Relaxed structures: Ba2MgBr6

In Ba2MgBr6, every Ba atom was replaced by Zn, Cd or Pb. Each began in the structure of Ba2MgBr6, and the atoms and the lattice relaxed within its symmetry.

Cd2MgBr6 (P-3m1), unstable to distortion according to a learned potential, relaxed in PBE (VASP):
{"group": "P-3m1", "cell": {"a": 5.858, "c": 9.446}, "sites": [["Br", "2c", 0, 0, 0.2419], ["Br", "2d", "1/3", "2/3", 0.0986], ["Br", "2d", "1/3", "2/3", 0.5626], ["Cd", "2d", "1/3", "2/3", 0.8312], ["Mg", "1b", 0, 0, 0.5]]}

Pb2MgBr6 (P-3m1), held on the lattice of Ba2MgBr6, relaxed in PBE (VASP):
{"group": "P-3m1", "cell": {"a": 5.497, "c": 12.127}, "sites": [["Br", "2c", 0, 0, 0.2861], ["Br", "2d", "1/3", "2/3", 0.1114], ["Br", "2d", "1/3", "2/3", 0.5627], ["Mg", "1b", 0, 0, 0.5], ["Pb", "2d", "1/3", "2/3", 0.8058]]}
